Relaxed structures: Ga5AlN3As3

Films of Ga5AlN3As3 with (10-10) faces were cut to different thicknesses. Each has the bulk's composition, and bare surfaces. Indices refer to the conventional cell of the ordered crystal (P31m). On the hexagonal axes of the simpler crystal in which Al and Ga aren't told apart, (10-10) is of the type {11-20}. The in-plane lattice was held at the bulk's, and all atoms relaxed.

The (10-10) surface of Ga5AlN3As3 (P31m), 5.3 Å film, relaxed in r2SCAN:
12
Lattice="6.1785 0 0 0 5.9924 0 0 0 16.5508" pbc="T T F"
As 0.202 0.767 6.015
Ga 4.347 5.699 6.641
N 4.182 3.852 6.819
Ga 5.849 2.982 6.892
As 3.012 0.876 8.275
Al 3.034 3.404 8.275
N 1.011 3.781 8.275
Ga 0.853 5.788 8.275
Ga 5.849 2.982 9.659
N 4.182 3.852 9.732
Ga 4.347 5.699 9.91
As 0.202 0.767 10.536

The (10-10) surface of Ga5AlN3As3 (P31m), 5.3 Å film, relaxed in PBEsol:
12
Lattice="6.1503 0 0 0 6.0183 0 0 0 16.5508" pbc="T T F"
As 0.223 0.771 6.018
Ga 4.336 5.724 6.65
N 4.157 3.87 6.806
Ga 5.814 2.983 6.902
As 2.992 0.887 8.275
Al 3.013 3.438 8.275
N 1.005 3.799 8.275
Ga 0.829 5.804 8.275
Ga 5.814 2.983 9.649
N 4.157 3.87 9.745
Ga 4.336 5.724 9.901
As 0.223 0.771 10.532

The (10-10) surface of Ga5AlN3As3 (P31m), 10.7 Å film, relaxed in r2SCAN:
24
Lattice="6.1785 0 0 0 5.9924 0 0 0 21.8771" pbc="T T F"
As 0.179 0.76 5.831
Ga 4.47 5.629 6.717
Ga 5.938 2.83 7.153
N 4.337 3.832 7.201
Ga 0.952 5.71 7.963
As 3.019 0.852 8.134
N 1.077 3.761 8.386
Al 3.053 3.346 8.469
As 6.13 0.811 9.877
Ga 6.113 3.298 10.093
N 3.989 3.816 10.139
Ga 3.993 5.802 10.064
N 0.899 3.816 11.739
Ga 3.024 3.298 11.784
Ga 0.904 5.802 11.813
As 3.04 0.811 12
Al 6.142 3.346 13.409
N 4.166 3.761 13.491
As 6.108 0.852 13.743
Ga 4.042 5.71 13.914
Ga 2.849 2.83 14.724
N 1.248 3.832 14.677
Ga 1.381 5.629 15.16
As 3.269 0.76 16.046

The (10-10) surface of Ga5AlN3As3 (P31m), 10.7 Å film, relaxed in PBEsol:
24
Lattice="6.1503 0 0 0 6.0183 0 0 0 21.8771" pbc="T T F"
As 0.192 0.759 5.827
Ga 4.463 5.646 6.737
Ga 5.905 2.81 7.178
N 4.316 3.841 7.204
Ga 0.941 5.719 7.953
As 3.003 0.861 8.144
N 1.069 3.777 8.393
Al 3.034 3.373 8.483
As 6.108 0.832 9.858
Ga 6.07 3.333 10.089
N 3.979 3.841 10.148
Ga 3.973 5.832 10.076
N 0.904 3.841 11.729
Ga 2.995 3.333 11.788
Ga 0.898 5.832 11.802
As 3.033 0.832 12.019
Al 6.109 3.373 13.394
N 4.144 3.777 13.484
As 6.078 0.861 13.733
Ga 4.017 5.719 13.924
Ga 2.83 2.81 14.699
N 1.241 3.841 14.673
Ga 1.387 5.646 15.14
As 3.267 0.759 16.05

The (10-10) surface of Ga5AlN3As3 (P31m), 16.0 Å film, relaxed in r2SCAN:
36
Lattice="6.1785 0 0 0 5.9924 0 0 0 27.2033" pbc="T T F"
As 0.232 0.704 5.851
Ga 4.519 5.545 6.691
Ga 5.983 2.755 7.251
N 4.389 3.779 7.282
As 3.053 0.818 8.035
Ga 1.001 5.649 7.98
Al 3.096 3.295 8.547
N 1.117 3.72 8.5
As 6.151 0.798 9.849
Ga 4.027 5.769 9.955
Ga 6.134 3.279 10.228
N 4.02 3.801 10.225
As 3.019 0.854 11.775
Ga 0.925 5.805 11.785
Ga 3.043 3.302 11.911
N 0.912 3.834 11.944
As 6.101 0.913 13.602
Al 6.092 3.386 13.602
N 4.1 3.833 13.602
Ga 4.037 5.802 13.602
Ga 3.043 3.302 15.292
N 0.912 3.834 15.259
As 3.019 0.854 15.429
Ga 0.925 5.805 15.418
Ga 6.134 3.279 16.975
N 4.02 3.801 16.978
Ga 4.027 5.769 17.248
As 6.151 0.798 17.354
Al 3.096 3.295 18.657
N 1.117 3.72 18.704
As 3.053 0.818 19.168
Ga 1.001 5.649 19.223
N 4.389 3.779 19.921
Ga 5.983 2.755 19.952
Ga 4.519 5.545 20.513
As 0.232 0.704 21.352

The (10-10) surface of Ga5AlN3As3 (P31m), 16.0 Å film, relaxed in PBEsol:
36
Lattice="6.1503 0 0 0 6.0183 0 0 0 27.2033" pbc="T T F"
As 0.252 0.691 5.862
Ga 4.512 5.547 6.707
Ga 5.952 2.725 7.288
N 4.368 3.776 7.292
As 3.036 0.822 8.035
Ga 0.99 5.645 7.986
N 1.109 3.726 8.519
Al 3.077 3.313 8.569
As 6.13 0.821 9.841
Ga 4.006 5.79 9.952
Ga 6.093 3.317 10.235
N 4.007 3.823 10.24
As 3.013 0.879 11.772
Ga 0.917 5.833 11.781
Ga 3.013 3.341 11.92
N 0.915 3.861 11.948
As 6.079 0.937 13.602
Al 6.06 3.427 13.602
N 4.075 3.859 13.602
Ga 4.008 5.827 13.602
Ga 3.013 3.341 15.283
N 0.915 3.861 15.256
As 3.013 0.879 15.431
Ga 0.917 5.833 15.422
Ga 6.093 3.317 16.969
N 4.007 3.823 16.963
Ga 4.006 5.79 17.251
As 6.13 0.821 17.363
Al 3.077 3.313 18.634
N 1.109 3.726 18.684
As 3.036 0.822 19.168
Ga 0.99 5.645 19.218
Ga 5.952 2.725 19.916
N 4.368 3.776 19.911
Ga 4.512 5.547 20.497
As 0.252 0.691 21.342
